Relaxed structures: SnPtS3Se

Biaxial strain was applied to SnPtS3Se in the (0001) plane. Positive strain is tensile. Indices refer to the conventional cell of the ordered crystal (P3m1). The atoms and the rest of the lattice relaxed, so that the only stress is the imposed one.

SnPtS3Se (P3m1), relaxed in PBE+D3(BJ) (our DFT code):
{"group": "P3m1", "cell": {"a": 3.648, "c": 11.04}, "sites": [["Pt", "1a", 0, 0, 0.1315], ["S", "1b", "1/3", "2/3", 0.0245], ["S", "1b", "1/3", "2/3", 0.4789], ["S", "1c", "2/3", "1/3", 0.2376], ["Se", "1a", 0, 0, 0.7632], ["Sn", "1c", "2/3", "1/3", 0.6143]]}

SnPtS3Se (P3m1), relaxed in r2SCAN+rVV10 (our DFT code):
{"group": "P3m1", "cell": {"a": 3.635, "c": 11.463}, "sites": [["Pt", "1a", 0, 0, 0.1301], ["S", "1b", "1/3", "2/3", 0.0264], ["S", "1b", "1/3", "2/3", 0.4866], ["S", "1c", "2/3", "1/3", 0.2331], ["Se", "1a", 0, 0, 0.7579], ["Sn", "1c", "2/3", "1/3", 0.6159]]}

SnPtS3Se (P3m1), relaxed in vdW-DF-C09 (SIESTA):
{"group": "P3m1", "cell": {"a": 3.658, "c": 10.964}, "sites": [["Pt", "1a", 0, 0, 0.1326], ["S", "1b", "1/3", "2/3", 0.0232], ["S", "1b", "1/3", "2/3", 0.4745], ["S", "1c", "2/3", "1/3", 0.241], ["Se", "1a", 0, 0, 0.7653], ["Sn", "1c", "2/3", "1/3", 0.6134]]}

SnPtS3Se (P3m1), -0.8% biaxial strain in the (0001) plane, relaxed in PBE+D3(BJ) (our DFT code):
{"group": "P3m1", "cell": {"a": 3.618, "c": 11.135}, "sites": [["Pt", "1a", 0, 0, 0.1311], ["S", "1b", "1/3", "2/3", 0.0236], ["S", "1b", "1/3", "2/3", 0.4796], ["S", "1c", "2/3", "1/3", 0.2377], ["Se", "1a", 0, 0, 0.7633], ["Sn", "1c", "2/3", "1/3", 0.6148]]}

SnPtS3Se (P3m1), -1.6% biaxial strain in the (0001) plane, relaxed in PBE+D3(BJ) (our DFT code):
{"group": "P3m1", "cell": {"a": 3.589, "c": 11.231}, "sites": [["Pt", "1a", 0, 0, 0.1306], ["S", "1b", "1/3", "2/3", 0.0226], ["S", "1b", "1/3", "2/3", 0.4804], ["S", "1c", "2/3", "1/3", 0.2377], ["Se", "1a", 0, 0, 0.7634], ["Sn", "1c", "2/3", "1/3", 0.6153]]}

SnPtS3Se (P3m1), -2.4% biaxial strain in the (0001) plane, relaxed in PBE+D3(BJ) (our DFT code):
{"group": "P3m1", "cell": {"a": 3.56, "c": 11.322}, "sites": [["Pt", "1a", 0, 0, 0.1302], ["S", "1b", "1/3", "2/3", 0.0216], ["S", "1b", "1/3", "2/3", 0.4811], ["S", "1c", "2/3", "1/3", 0.2379], ["Se", "1a", 0, 0, 0.7635], ["Sn", "1c", "2/3", "1/3", 0.6156]]}

SnPtS3Se (P3m1), -2.4% biaxial strain in the (0001) plane, relaxed in r2SCAN+rVV10 (our DFT code):
{"group": "P3m1", "cell": {"a": 3.548, "c": 11.749}, "sites": [["Pt", "1a", 0, 0, 0.1289], ["S", "1b", "1/3", "2/3", 0.0238], ["S", "1b", "1/3", "2/3", 0.4885], ["S", "1c", "2/3", "1/3", 0.2335], ["Se", "1a", 0, 0, 0.7582], ["Sn", "1c", "2/3", "1/3", 0.6171]]}

SnPtS3Se (P3m1), -2.4% biaxial strain in the (0001) plane, relaxed in vdW-DF-C09 (SIESTA):
{"group": "P3m1", "cell": {"a": 3.57, "c": 11.274}, "sites": [["Pt", "1a", 0, 0, 0.1312], ["S", "1b", "1/3", "2/3", 0.0206], ["S", "1b", "1/3", "2/3", 0.4774], ["S", "1c", "2/3", "1/3", 0.2409], ["Se", "1a", 0, 0, 0.7651], ["Sn", "1c", "2/3", "1/3", 0.6148]]}

SnPtS3Se (P3m1), -2.4% biaxial strain in the (0001) plane, other dimensions held, relaxed in PBE+D3(BJ) (our DFT code):
{"group": "P3m1", "cell": {"a": 3.56, "c": 11.04}, "sites": [["Pt", "1a", 0, 0, 0.1311], ["S", "1b", "1/3", "2/3", 0.02], ["S", "1b", "1/3", "2/3", 0.4772], ["S", "1c", "2/3", "1/3", 0.241], ["Se", "1a", 0, 0, 0.766], ["Sn", "1c", "2/3", "1/3", 0.6149]]}
